Relaxed structures: WSi2

In WSi2, one W atom in 9 was replaced by Li, Al or Ir. All runs used one cell of 27 atoms, in which the atoms and the lattice relaxed.

Li substituting for W in WSi2 (P6222), 1 in 9, relaxed in r2SCAN (VASP):
27
Lattice="-6.9281 4.0022 -0.0041 0 -8.0044 0 -2.3054 -4.0022 6.5225" pbc="T T T"
Si -0.011 -6.722 0.007
Si -2.305 -5.28 0.003
Li -4.619 -4.009 -0.003
Si -4.619 -1.288 -0.003
W -2.296 -0.003 0.011
Si -4.619 1.279 -0.003
Si -5.763 -4.667 2.127
Si -3.469 -3.349 2.119
Si -1.119 -7.355 2.188
W -3.502 -5.995 2.164
Si -1.188 -4.634 2.187
W -5.744 -2.002 2.16
W -1.148 -2.005 2.225
Si -3.503 -0.645 2.172
Si -5.751 0.642 2.176
Si -3.495 -7.355 4.333
Si -8.039 -4.648 4.345
Si -3.427 -4.634 4.334
Si -5.792 -3.361 4.341
W -3.466 -2.005 4.296
W -5.798 -6.005 4.357
W -8.04 -1.993 4.353
Si -5.78 -0.665 4.39
Si -8.073 0.653 4.398
W -2.318 -8.007 6.51
Si -4.604 -6.722 6.514
Si -2.309 -5.28 6.518

Li substituting for W in WSi2 (P6222), 1 in 9, relaxed in PBEsol (VASP):
27
Lattice="-6.9159 3.997 -0.0047 0 -7.9939 0 -2.3008 -3.997 6.5235" pbc="T T T"
Si -0.009 -6.707 0.008
Si -2.302 -5.278 0.003
Li -4.611 -4.004 -0.003
Si -4.611 -1.293 -0.003
W -2.293 -0.003 0.009
Si -4.611 1.284 -0.003
Si -5.751 -4.66 2.126
Si -3.465 -3.345 2.119
Si -1.12 -7.343 2.188
W -3.494 -5.989 2.164
Si -1.185 -4.63 2.188
W -5.735 -1.998 2.163
W -1.147 -2.003 2.224
Si -3.493 -0.645 2.172
Si -5.742 0.641 2.177
Si -3.486 -7.343 4.334
Si -8.029 -4.642 4.345
Si -3.422 -4.63 4.334
Si -5.78 -3.356 4.341
W -3.459 -2.003 4.298
W -5.787 -5.995 4.354
W -8.028 -1.992 4.354
Si -5.77 -0.663 4.391
Si -8.057 0.652 4.398
W -2.313 -7.997 6.513
Si -4.597 -6.707 6.514
Si -2.304 -5.278 6.519

Al substituting for W in WSi2 (P6222), 1 in 9, relaxed in r2SCAN (VASP):
27
Lattice="-6.901 4.0065 -0.009 0 -8.0129 0 -2.2917 -4.0065 6.5581" pbc="T T T"
Al -4.601 -3.975 -0.006
Si -2.292 -2.695 0.015
Si -4.601 -1.249 -0.006
W -2.284 0 0.006
Si -4.601 1.266 -0.006
Si -6.891 2.707 0
Si -5.758 -4.692 2.149
W -5.729 -2.01 2.148
Si -1.105 -7.37 2.191
W -3.479 -6.009 2.175
Si -1.183 -4.656 2.188
Si -3.417 -3.344 2.15
W -1.128 -2.008 2.237
Si -3.48 -0.643 2.185
Si -5.735 0.646 2.191
W -3.464 -2.008 4.318
Si -3.487 -7.37 4.364
W -5.764 -6.017 4.398
Si -3.409 -4.656 4.367
Si -8.013 -4.65 4.361
Si -5.758 -3.36 4.355
W -8.014 -2.002 4.371
Si -5.735 -0.685 4.397
Si -8.076 0.663 4.396
Si -2.3 -10.708 6.54
Si -4.602 -9.312 6.546
W -2.308 -8.013 6.55

Al substituting for W in WSi2 (P6222), 1 in 9, relaxed in PBEsol (VASP):
27
Lattice="-6.8914 4.0047 -0.0067 0 -8.0094 0 -2.2907 -4.0047 6.5625" pbc="T T T"
Al -4.594 -3.984 -0.004
Si -2.289 -2.689 0.012
Si -4.594 -1.252 -0.004
W -2.281 0.001 0.003
Si -4.594 1.265 -0.004
Si -6.886 2.699 0.001
Si -1.108 -7.364 2.192
W -3.473 -6.008 2.178
Si -5.75 -4.687 2.159
Si -1.181 -4.655 2.19
Si -3.418 -3.341 2.158
W -5.721 -2.006 2.156
W -1.131 -2.005 2.236
Si -3.471 -0.644 2.187
Si -5.729 0.647 2.194
W -3.457 -2.005 4.325
Si -3.48 -7.364 4.368
W -5.758 -6.011 4.398
Si -3.407 -4.655 4.37
Si -8.008 -4.649 4.367
Si -5.751 -3.357 4.359
W -8.006 -2.004 4.376
Si -5.73 -0.682 4.394
Si -8.061 0.664 4.396
Si -2.299 -10.698 6.548
Si -4.593 -9.315 6.553
W -2.307 -8.008 6.557

Ir substituting for W in WSi2 (P6222), 1 in 9, relaxed in r2SCAN (VASP):
27
Lattice="-6.8356 4.0196 -0.0332 0 -8.0393 0 -2.2464 -4.0196 6.6" pbc="T T T"
Si -0.026 -6.683 0.022
Si -2.299 -5.315 0.021
Ir -4.557 -3.622 -0.022
Si -4.557 -1.233 -0.022
W -2.254 -0.025 0.006
Si -4.557 1.271 -0.022
Si -5.627 -4.701 2.119
Si -1.086 -7.422 2.216
W -3.446 -6.086 2.193
Si -1.17 -4.706 2.205
Si -3.398 -3.37 2.205
W -5.691 -2.021 2.215
W -1.118 -2.025 2.186
Si -3.454 -0.689 2.193
Si -5.668 0.618 2.184
W -5.67 -6.04 4.341
Si -3.439 -7.422 4.373
Si -7.907 -4.709 4.363
Si -3.355 -4.706 4.384
Si -5.693 -3.401 4.372
W -7.914 -2.067 4.363
W -3.407 -2.025 4.403
Si -5.733 -0.681 4.437
Si -7.962 0.65 4.351
Si -9.061 -1.295 6.535
W -2.271 -8.065 6.583
Si -4.498 -6.683 6.567

Ir substituting for W in WSi2 (P6222), 1 in 9, relaxed in PBEsol (VASP):
27
Lattice="-6.8288 4.0139 -0.0368 0 -8.0278 0 -2.2407 -4.0139 6.5954" pbc="T T T"
Si -0.026 -6.671 0.022
Si -2.299 -5.307 0.02
Ir -4.553 -3.634 -0.025
Si -4.553 -1.234 -0.025
W -2.253 -0.023 0.005
Si -4.553 1.285 -0.025
Si -5.624 -4.694 2.116
Si -1.088 -7.409 2.214
W -3.443 -6.078 2.19
Si -1.166 -4.7 2.203
Si -3.394 -3.364 2.201
W -5.683 -2.02 2.21
W -1.117 -2.022 2.183
Si -3.447 -0.69 2.19
Si -5.663 0.616 2.179
W -5.663 -6.034 4.336
Si -7.952 0.649 4.345
Si -3.429 -7.409 4.369
Si -7.899 -4.704 4.357
Si -3.351 -4.7 4.38
Si -5.682 -3.398 4.367
W -7.903 -2.064 4.357
W -3.4 -2.022 4.4
Si -5.722 -0.68 4.43
Si -9.047 -1.293 6.527
W -2.264 -8.051 6.578
Si -4.491 -6.671 6.561
